Relaxed structures: AlB7N8

In AlB7N8, every N atom was replaced by P or As. Each began in the structure of AlB7N8, and the atoms and the lattice relaxed within its symmetry.

AlB7N8 (Imm2), unstable to distortion according to a learned potential, relaxed in LDA (SIESTA):
{"group": "Imm2", "cell": {"a": 2.571, "b": 25.165, "c": 4.515}, "sites": [["Al", "2b", 0, 0.5, 0.0254], ["B", "2a", 0, 0, 0.0168], ["B", "4d", 0, 0.125, 0.9917], ["B", "4d", 0, 0.25, 0.9988], ["B", "4d", 0, 0.3747, 0.9905], ["N", "2a", 0, 0, 0.3128], ["N", "2b", 0, 0.5, 0.3862], ["N", "4d", 0, 0.1249, 0.6584], ["N", "4d", 0, 0.25, 0.3314], ["N", "4d", 0, 0.3745, 0.6586]]}

AlB7P8 (Imm2), unstable to distortion according to a learned potential, relaxed in PBE+D3(BJ) (VASP):
{"group": "Imm2", "cell": {"a": 3.27, "b": 27.382, "c": 5.763}, "sites": [["Al", "2b", 0, 0.5, 0.0189], ["B", "2a", 0, 0, 0.0002], ["B", "4d", 0, 0.1238, 0.9976], ["B", "4d", 0, 0.25, 0.9971], ["B", "4d", 0, 0.3766, 0.9971], ["P", "2a", 0, 0, 0.3001], ["P", "2b", 0, 0.5, 0.3779], ["P", "4d", 0, 0.1232, 0.6652], ["P", "4d", 0, 0.25, 0.3293], ["P", "4d", 0, 0.3764, 0.6651]]}

AlB7P8 (Imm2), unstable to distortion according to a learned potential, relaxed in LDA (SIESTA):
{"group": "Imm2", "cell": {"a": 3.29, "b": 27.463, "c": 5.785}, "sites": [["Al", "2b", 0, 0.5, 0.0183], ["B", "2a", 0, 0, 0.0008], ["B", "4d", 0, 0.1241, 0.9967], ["B", "4d", 0, 0.2499, 0.9986], ["B", "4d", 0, 0.3763, 0.9963], ["P", "2a", 0, 0, 0.3023], ["P", "2b", 0, 0.5, 0.3769], ["P", "4d", 0, 0.1236, 0.6643], ["P", "4d", 0, 0.25, 0.3308], ["P", "4d", 0, 0.3762, 0.6642]]}

AlB7As8 (Imm2), unstable to distortion according to a learned potential, relaxed in PBE+D3(BJ) (VASP):
{"group": "Imm2", "cell": {"a": 3.447, "b": 28.17, "c": 6.058}, "sites": [["Al", "2b", 0, 0.5, 0.985], ["As", "2a", 0, 0, 0.6972], ["As", "2b", 0, 0.5, 0.6276], ["As", "4d", 0, 0.1236, 0.3354], ["As", "4d", 0, 0.2504, 0.6677], ["As", "4d", 0, 0.3764, 0.3356], ["B", "2a", 0, 0, 0.9997], ["B", "4d", 0, 0.1238, 0.003], ["B", "4d", 0, 0.2499, 0], ["B", "4d", 0, 0.3769, 0.0034]]}

AlB7As8 (Imm2), unstable to distortion according to a learned potential, relaxed in LDA (SIESTA):
{"group": "Imm2", "cell": {"a": 3.446, "b": 28.273, "c": 6.048}, "sites": [["Al", "2b", 0, 0.5, 0.9846], ["As", "2a", 0, 0, 0.6957], ["As", "2b", 0, 0.5, 0.6269], ["As", "4d", 0, 0.1238, 0.3356], ["As", "4d", 0, 0.2503, 0.6684], ["As", "4d", 0, 0.3762, 0.3358], ["B", "2a", 0, 0, 0.9984], ["B", "4d", 0, 0.124, 0.0032], ["B", "4d", 0, 0.2499, 0.0007], ["B", "4d", 0, 0.3766, 0.0035]]}
